Relaxed structures: HfZrO4

In HfZrO4, every Zr atom was replaced by Ti, Sn or Ta. Each began in the structure of HfZrO4, and the atoms and the lattice relaxed within its symmetry.

HfTiO4 (P4/mmm), held on the lattice of HfZrO4, relaxed in PBEsol (VASP):
{"group": "P4/mmm", "cell": {"a": 3.566, "c": 5.044}, "sites": [["Hf", "1a", 0, 0, 0], ["O", "4i", 0, 0.5, 0.2559], ["Ti", "1d", 0.5, 0.5, 0.5]]}
